Orthorhombic Ta5Ni from first principles

Ta5Ni was modelled from Ta5Fe (P4/mmm) by replacing Fe by Ni, then relaxing it anew from a structure of space group Cmmm.

Method
Structure relaxed by r2SCAN in the program VASP. Relaxed separately: PBEsol (VASP) and the machine-learned potential PET-OMat-S.

Computing times, on virtual CPUs of a shared Intel Xeon server
Method | k-points | One run
r2SCAN (VASP) | 11×8×11 | not given
r2SCAN (GPAW) | 11×8×11 | 11 min on 8 CPUs
PBEsol (VASP) | 11×8×11 | not given
TASK (VASP) | 11×8×11 | not given
SCAN (VASP) | 11×8×11 | not given
PET-OMat-S | n/a | under 1 s on 1 CPU
PBEsol+DMFT (w2dynamics) | 10×8×10 | not given
One run is the wall time to compute the 6-atom cell from scratch, at fixed geometry with those k-points, plus any analysis of its bands, orbitals and charges, which differs between methods. DMFT's k-points and times are for primitive cells, which can have fewer atoms, and one run covers its bands and all the iterations of its loop.

The properties listed below are for a state with no moment on Ni. The density of states is a broadened average over interpolated bands, and can be 20% or more from the value at the Fermi level itself.

Structure
The crystal is orthorhombic (Cmmm). Its primitive cell in JSON:
{"lattice_angstrom": [[3.3206, 0.0, 0.0], [0.0, 0.0, 4.5648], [1.6603, -6.6581, 0.0]], "species": ["Ni", "Ta", "Ta", "Ta", "Ta", "Ta"], "fractional": [[0.5, 0.5, 0.0], [0.0, 0.0, 0.0], [0.3345, 0.0, 0.331], [0.6655, 0.0, 0.669], [0.1596, 0.5, 0.6808], [0.8404, 0.5, 0.3192]]}

Properties
Property | Method and value
Formation energy (eV/atom) | r2SCAN gives 0.006, PBEsol gives −0.010, PET-OMat-S gives −0.029
Volume per atom (Å³) | r2SCAN gives 16.82, PBEsol gives 16.48, PET-OMat-S gives 17.04
Bulk modulus (GPa) | PET-OMat-S gives 194
Density of states at E_F (states/eV per atom) | r2SCAN gives 0.93, PBEsol gives 0.92

It has no band gap in r2SCAN, and the states at the Fermi level are mainly Ta d and Ni d. Dynamical mean-field theory (PBEsol+DMFT in w2dynamics; U = 8.5 eV and J = 0.93 eV on Ni d) describes the paramagnet at 600 K. Such results depend on U and J. The paramagnet is a Fermi liquid. It has a mass enhancement of 1.1 and no large unscreened d moment.

Stability
At 0 K, PET-OMat-S finds it unstable, with imaginary vibration in a supercell of 24 atoms (down to 53i cm⁻¹). In r2SCAN another structure, of space group C2/m, lies 23 meV/atom lower.